Relaxed structures: CGeSi6

In CGeSi6, one Ge atom in 4 was replaced by Al, As or In. All runs used one cell of 32 atoms, in which the atoms and the lattice relaxed.

Al substituting for Ge in CGeSi6 (P3m1), 1 in 4, relaxed in PBE (GPAW):
{"group": "P3m1", "cell": {"a": 7.364, "c": 12.451}, "sites": [["Al", "1a", 0, 0, 0.4513], ["C", "1c", "2/3", "1/3", 0.0364], ["C", "3d", 0.169, 0.3381, 0.0331], ["Ge", "3d", 0.0043, 0.5021, 0.4596], ["Si", "1a", 0, 0, 0.2586], ["Si", "1a", 0, 0, 0.7984], ["Si", "1a", 0, 0, 0.9894], ["Si", "1c", "2/3", "1/3", 0.1928], ["Si", "1c", "2/3", "1/3", 0.5345], ["Si", "1c", "2/3", "1/3", 0.7249], ["Si", "3d", 0.0014, 0.5007, 0.265], ["Si", "3d", 0.0016, 0.5008, 0.9896], ["Si", "3d", 0.1646, 0.3292, 0.5406], ["Si", "3d", 0.1671, 0.3341, 0.189], ["Si", "3d", 0.1676, 0.3352, 0.7287], ["Si", "3d", 0.5011, 0.0023, 0.799]]}

As substituting for Ge in CGeSi6 (P3m1), 1 in 4, relaxed in PBE (GPAW):
{"group": "P3m1", "cell": {"a": 7.411, "c": 12.312}, "sites": [["As", "1a", 0, 0, 0.4601], ["C", "1c", "2/3", "1/3", 0.0324], ["C", "3d", 0.1658, 0.3317, 0.0339], ["Ge", "3d", 0.5022, 0.0045, 0.4571], ["Si", "1a", 0, 0, 0.2599], ["Si", "1a", 0, 0, 0.7998], ["Si", "1a", 0, 0, 0.9932], ["Si", "1c", "2/3", "1/3", 0.1893], ["Si", "1c", "2/3", "1/3", 0.5381], ["Si", "1c", "2/3", "1/3", 0.7293], ["Si", "3d", 0.0002, 0.5001, 0.7985], ["Si", "3d", 0.1662, 0.3324, 0.7288], ["Si", "3d", 0.1676, 0.3352, 0.191], ["Si", "3d", 0.1696, 0.3393, 0.5365], ["Si", "3d", 0.5005, 0.0009, 0.9918], ["Si", "3d", 0.5006, 0.0013, 0.2616]]}

In substituting for Ge in CGeSi6 (P3m1), 1 in 4, relaxed in PBE (GPAW):
{"group": "P3m1", "cell": {"a": 7.393, "c": 12.506}, "sites": [["C", "1c", "2/3", "1/3", 0.0372], ["C", "3d", 0.1734, 0.3467, 0.0319], ["Ge", "3d", 0.0012, 0.5006, 0.4586], ["In", "1a", 0, 0, 0.4464], ["Si", "1a", 0, 0, 0.2473], ["Si", "1a", 0, 0, 0.7986], ["Si", "1a", 0, 0, 0.9905], ["Si", "1c", "2/3", "1/3", 0.1927], ["Si", "1c", "2/3", "1/3", 0.5363], ["Si", "1c", "2/3", "1/3", 0.7266], ["Si", "3d", 0.0009, 0.5005, 0.264], ["Si", "3d", 0.0068, 0.5034, 0.9903], ["Si", "3d", 0.1683, 0.3366, 0.7314], ["Si", "3d", 0.1692, 0.3383, 0.1869], ["Si", "3d", 0.1718, 0.3436, 0.5445], ["Si", "3d", 0.5015, 0.003, 0.8007]]}
